Relaxed structures: CaRu2Ga3

In CaRu2Ga3, one Ru atom in 8 was replaced by Co, Pd or Au. All runs used one cell of 24 atoms, in which the atoms and the lattice relaxed.

CaRu2Ga3 (Cmcm), relaxed in HSE12s:
{"group": "Cmcm", "cell": {"a": 9.566, "b": 7.755, "c": 5.823}, "sites": [["Ca", "4c", 0, 0.1383, 0.25], ["Ga", "4c", 0, 0.4755, 0.75], ["Ga", "8g", 0.1995, 0.2301, 0.75], ["Ru", "8e", 0.2087, 0.5, 0]]}

CaRu2Ga3 (Cmcm), relaxed in HSE06:
{"group": "Cmcm", "cell": {"a": 9.581, "b": 7.778, "c": 5.828}, "sites": [["Ca", "4c", 0, 0.1389, 0.75], ["Ga", "4c", 0, 0.4757, 0.25], ["Ga", "8g", 0.1991, 0.2302, 0.25], ["Ru", "8e", 0.2091, 0.5, 0]]}

Co substituting for Ru in CaRu2Ga3 (Cmcm), 1 in 8, relaxed in r2SCAN:
24
Lattice="0 -7.7635 0.0046 4.8262 3.8784 5.7011 -4.8262 -3.8851 5.7057" pbc="T T T"
Ca -0.018 -6.58 1.434
Ga -0.013 -3.579 1.439
Ru 2.008 -3.894 2.841
Ru -2.01 -3.876 2.915
Ga -1.869 -5.98 4.333
Ga 1.855 -6.013 4.259
Ga -0.007 -4.159 4.329
Ga 2.964 -2.127 4.259
Ca 0.015 -1.152 4.254
Ga -2.943 -9.917 4.363
Ru -2.832 -7.767 5.708
Co -1.972 -3.885 5.706
Ru 2.04 -3.885 5.706
Ru 2.8 -0.003 5.703
Ga -2.943 -5.617 7.053
Ga -0.007 -3.611 7.082
Ga -1.869 -1.79 7.079
Ga 2.964 2.12 7.148
Ca 0.015 -6.618 7.158
Ga 1.855 -1.758 7.153
Ru -2.01 -3.894 8.496
Ru 2.008 -3.876 8.571
Ga -0.013 -4.192 9.972
Ca -0.018 -1.19 9.977

Co substituting for Ru in CaRu2Ga3 (Cmcm), 1 in 8, relaxed in PBEsol:
24
Lattice="0 -7.7817 0.0033 4.7694 3.8884 5.6611 -4.7694 -3.8933 5.6644" pbc="T T T"
Ca -0.013 -6.618 1.421
Ga -0.013 -3.638 1.427
Ru 2.01 -3.9 2.82
Ru -2.013 -3.888 2.888
Ga 1.819 -6.012 4.23
Ga 2.941 -2.118 4.23
Ca 0.014 -1.129 4.222
Ga -2.921 -9.928 4.327
Ga -1.831 -5.983 4.297
Ga -0.009 -4.114 4.293
Ru -2.771 -7.784 5.666
Co -1.975 -3.893 5.664
Ru 2.036 -3.893 5.664
Ru 2.742 -0.002 5.663
Ga -2.921 -5.64 7.005
Ga -0.009 -3.673 7.036
Ga -1.831 -1.804 7.031
Ca 0.014 -6.658 7.107
Ga 1.819 -1.775 7.099
Ga 2.941 2.113 7.095
Ru -2.013 -3.899 8.44
Ru 2.01 -3.886 8.509
Ga -0.013 -4.149 9.902
Ca -0.013 -1.168 9.908

Co substituting for Ru in CaRu2Ga3 (Cmcm), 1 in 8, relaxed in HSE12s:
24
Lattice="0 -7.7327 0.0081 4.8002 3.8604 5.7477 -4.8002 -3.8723 5.7558" pbc="T T T"
Ca -0.02 -6.624 1.45
Ga -0.009 -3.641 1.441
Ru -1.988 -3.853 2.942
Ru 1.997 -3.871 2.866
Ga 1.902 -5.967 4.289
Ga 2.896 -2.103 4.309
Ca 0.008 -1.078 4.285
Ga -2.881 -9.859 4.4
Ga -1.912 -5.937 4.359
Ga -0.004 -4.071 4.357
Ru -2.807 -7.739 5.76
Co -1.966 -3.872 5.756
Ru 2.014 -3.872 5.756
Ru 2.781 -0.006 5.752
Ga -2.881 -5.619 7.12
Ca 0.008 -6.666 7.227
Ga -0.004 -3.674 7.155
Ga -1.912 -1.808 7.152
Ga 1.902 -1.777 7.223
Ga 2.896 2.091 7.194
Ru -1.988 -3.892 8.57
Ru 1.997 -3.873 8.646
Ga -0.009 -4.103 10.071
Ca -0.02 -1.12 10.062

Co substituting for Ru in CaRu2Ga3 (Cmcm), 1 in 8, relaxed in HSE06:
24
Lattice="0 -7.7541 0.0076 4.8057 3.8715 5.7513 -4.8057 -3.8826 5.7589" pbc="T T T"
Ca -0.017 -6.636 1.449
Ga -0.009 -3.647 1.448
Ru -1.998 -3.872 2.941
Ru 2.001 -3.889 2.869
Ga 1.895 -5.983 4.299
Ga 2.903 -2.108 4.304
Ca 0.009 -1.085 4.287
Ga -2.886 -9.888 4.402
Ga -1.908 -5.952 4.371
Ga -0.006 -4.08 4.364
Ru -2.812 -7.76 5.763
Co -1.966 -3.883 5.759
Ru 2.024 -3.883 5.759
Ru 2.786 -0.006 5.755
Ga -2.886 -5.631 7.124
Ga -1.908 -1.813 7.147
Ca 0.009 -6.68 7.231
Ga -0.006 -3.686 7.154
Ga 1.895 -1.782 7.218
Ga 2.903 2.097 7.206
Ru -1.998 -3.894 8.577
Ru 2.001 -3.876 8.649
Ga -0.009 -4.118 10.07
Ca -0.017 -1.13 10.069

Pd substituting for Ru in CaRu2Ga3 (Cmcm), 1 in 8, relaxed in r2SCAN:
24
Lattice="0 -7.8023 0.0046 4.8344 3.8977 5.7452 -4.8344 -3.9045 5.7498" pbc="T T T"
Ga 0.009 -3.612 1.443
Ca 0.001 -6.607 1.461
Ru -2.011 -3.927 2.895
Ru 2.023 -3.923 2.896
Ga -2.968 -9.913 4.244
Ga -1.81 -6.083 4.306
Ga 1.833 -6.052 4.342
Ga -0.008 -4.211 4.304
Ga 2.978 -2.141 4.312
Ca 0.012 -1.163 4.31
Pd -2.126 -3.905 5.75
Ru 1.987 -3.905 5.75
Ru 2.833 -0.003 5.748
Ru -2.812 -7.806 5.752
Ca 0.012 -6.646 7.189
Ga -0.008 -3.598 7.196
Ga 1.833 -1.757 7.158
Ga -1.81 -1.726 7.193
Ga 2.978 2.134 7.183
Ga -2.968 -5.699 7.261
Ru -2.011 -3.882 8.605
Ru 2.023 -3.886 8.604
Ca 0.001 -1.202 10.039
Ga 0.009 -4.197 10.057

Pd substituting for Ru in CaRu2Ga3 (Cmcm), 1 in 8, relaxed in PBEsol:
24
Lattice="0 -7.8227 0.0037 4.7776 3.9086 5.7016 -4.7776 -3.9141 5.7053" pbc="T T T"
Ca -0.004 -6.65 1.447
Ga 0.009 -3.677 1.429
Ru -2.011 -3.928 2.87
Ru 2.025 -3.925 2.872
Ga -2.949 -9.928 4.223
Ga -1.782 -6.079 4.268
Ga 1.801 -6.052 4.297
Ga -0.007 -4.163 4.274
Ga 2.96 -2.132 4.283
Ca 0.012 -1.14 4.275
Ru -2.752 -7.825 5.707
Pd -2.12 -3.914 5.705
Ru 1.996 -3.914 5.705
Ru 2.77 -0.003 5.703
Ca 0.012 -6.688 7.136
Ga -0.007 -3.665 7.137
Ga 1.801 -1.776 7.113
Ga -1.782 -1.75 7.143
Ga 2.96 2.127 7.123
Ga -2.949 -5.723 7.191
Ru -2.011 -3.9 8.541
Ru 2.025 -3.903 8.539
Ga 0.009 -4.152 9.982
Ca -0.004 -1.179 9.964

Pd substituting for Ru in CaRu2Ga3 (Cmcm), 1 in 8, relaxed in HSE12s:
24
Lattice="0 -7.7922 0.0052 4.8179 3.8923 5.7779 -4.8179 -3.8999 5.7831" pbc="T T T"
Ca -0.008 -6.651 1.473
Ga 0.017 -3.666 1.452
Ru -1.996 -3.951 2.921
Ru 2.024 -3.946 2.913
Ga -2.895 -9.872 4.236
Ga -0.001 -4.128 4.32
Ga 2.905 -2.119 4.319
Ca 0.009 -1.086 4.328
Ga -1.856 -6.054 4.352
Ga 1.872 -6.025 4.395
Ru -2.795 -7.796 5.786
Pd -2.144 -3.9 5.783
Ru 1.957 -3.9 5.783
Ru 2.838 -0.004 5.781
Ca 0.009 -6.714 7.238
Ga -0.001 -3.672 7.247
Ga 1.872 -1.775 7.171
Ga -1.856 -1.746 7.214
Ga 2.905 2.111 7.242
Ga -2.895 -5.72 7.336
Ru -1.996 -3.848 8.645
Ru 2.024 -3.854 8.653
Ga 0.017 -4.134 10.115
Ca -0.008 -1.149 10.093

Pd substituting for Ru in CaRu2Ga3 (Cmcm), 1 in 8, relaxed in HSE06:
24
Lattice="0 -7.815 0.0055 4.8242 3.9035 5.7793 -4.8242 -3.9115 5.7848" pbc="T T T"
Ca -0.007 -6.666 1.475
Ga 0.017 -3.679 1.451
Ru -2.002 -3.957 2.921
Ru 2.029 -3.952 2.913
Ga -2.905 -9.901 4.244
Ga -0.002 -4.14 4.322
Ga 2.914 -2.124 4.324
Ca 0.009 -1.096 4.331
Ga -1.854 -6.07 4.351
Ga 1.869 -6.042 4.391
Ru -2.797 -7.819 5.788
Pd -2.146 -3.912 5.785
Ru 1.966 -3.912 5.785
Ru 2.836 -0.004 5.782
Ca 0.009 -6.727 7.238
Ga -0.002 -3.683 7.247
Ga -1.854 -1.753 7.219
Ga 1.869 -1.781 7.179
Ga 2.914 2.116 7.24
Ga -2.905 -5.737 7.331
Ru -2.002 -3.866 8.649
Ru 2.029 -3.871 8.656
Ga 0.017 -4.144 10.118
Ca -0.007 -1.157 10.094

Au substituting for Ru in CaRu2Ga3 (Cmcm), 1 in 8, relaxed in r2SCAN:
24
Lattice="0 -7.8671 0.0136 4.8578 3.9235 5.7073 -4.8578 -3.9437 5.7208" pbc="T T T"
Ca -0.004 -6.636 1.472
Ga 0.009 -3.647 1.451
Ru -2.017 -3.975 2.907
Ru 2.04 -3.983 2.901
Ga -2.984 -9.947 4.158
Ga -1.756 -6.192 4.286
Ga 1.838 -6.124 4.337
Ga 0.001 -4.291 4.289
Ga 2.995 -2.159 4.286
Ca 0.025 -1.198 4.302
Ru -2.825 -7.877 5.728
Au -2.324 -3.944 5.721
Ru 1.997 -3.944 5.721
Ru 2.857 -0.01 5.714
Ca 0.025 -6.689 7.139
Ga 1.838 -1.763 7.105
Ga 2.995 2.139 7.142
Ga 0.001 -3.596 7.153
Ga -1.756 -1.696 7.156
Ga -2.984 -5.807 7.297
Ru -2.017 -3.912 8.534
Ru 2.04 -3.905 8.54
Ga 0.009 -4.241 9.991
Ca -0.004 -1.252 9.97

Au substituting for Ru in CaRu2Ga3 (Cmcm), 1 in 8, relaxed in PBEsol:
24
Lattice="0 -7.8868 0.011 4.799 3.9351 5.6656 -4.799 -3.9517 5.6766" pbc="T T T"
Ga 0.009 -3.71 1.434
Ca -0.013 -6.676 1.456
Ru -2.016 -3.972 2.88
Ru 2.041 -3.98 2.877
Ga -2.966 -9.964 4.143
Ga -1.728 -6.184 4.243
Ga 1.802 -6.123 4.289
Ga 0.001 -4.238 4.26
Ga 2.977 -2.15 4.259
Ca 0.024 -1.171 4.265
Ru -2.765 -7.895 5.682
Au -2.295 -3.952 5.677
Ru 2.01 -3.952 5.677
Ru 2.791 -0.008 5.671
Ca 0.024 -6.732 7.088
Ga 0.001 -3.665 7.093
Ga 1.802 -1.781 7.065
Ga -1.728 -1.719 7.11
Ga 2.977 2.133 7.084
Ga -2.966 -5.826 7.222
Ru -2.016 -3.931 8.473
Ru 2.041 -3.923 8.476
Ga 0.009 -4.193 9.919
Ca -0.013 -1.227 9.898

Au substituting for Ru in CaRu2Ga3 (Cmcm), 1 in 8, relaxed in HSE12s:
24
Lattice="0 -7.8489 0.0095 4.8464 3.9174 5.7474 -4.8464 -3.9315 5.7569" pbc="T T T"
Ca -0.016 -6.671 1.494
Ga 0.015 -3.695 1.461
Ru -2.007 -3.988 2.94
Ru 2.046 -3.987 2.914
Ga -2.924 -9.899 4.16
Ga -1.808 -6.156 4.325
Ga 0.018 -4.21 4.294
Ga 2.928 -2.136 4.304
Ca 0.021 -1.126 4.33
Ga 1.878 -6.091 4.385
Ru -2.823 -7.856 5.762
Au -2.316 -3.931 5.757
Ru 1.963 -3.931 5.757
Ru 2.872 -0.007 5.752
Ga 1.878 -1.772 7.129
Ca 0.021 -6.737 7.184
Ga 0.018 -3.653 7.22
Ga -1.808 -1.707 7.188
Ga 2.928 2.121 7.2
Ga -2.924 -5.813 7.363
Ru -2.007 -3.875 8.574
Ru 2.046 -3.876 8.599
Ca -0.016 -1.192 10.02
Ga 0.015 -4.168 10.053

Au substituting for Ru in CaRu2Ga3 (Cmcm), 1 in 8, relaxed in HSE06:
24
Lattice="0 -7.8692 0.0103 4.851 3.9269 5.7485 -4.851 -3.9423 5.7588" pbc="T T T"
Ca -0.016 -6.681 1.491
Ga 0.014 -3.705 1.462
Ru -2.012 -3.998 2.941
Ru 2.052 -4.001 2.916
Ga -2.928 -9.924 4.165
Ga -1.799 -6.172 4.331
Ga 0.015 -4.219 4.299
Ga 2.936 -2.141 4.304
Ca 0.023 -1.132 4.329
Ga 1.87 -6.109 4.386
Ru -2.823 -7.877 5.764
Au -2.327 -3.942 5.759
Ru 1.972 -3.942 5.759
Ru 2.868 -0.008 5.754
Ga 1.87 -1.776 7.132
Ca 0.023 -6.753 7.189
Ga 0.015 -3.666 7.218
Ga -1.799 -1.713 7.186
Ga 2.936 2.125 7.203
Ga -2.928 -5.83 7.363
Ru -2.012 -3.887 8.577
Ru 2.052 -3.884 8.601
Ca -0.016 -1.204 10.026
Ga 0.014 -4.18 10.056
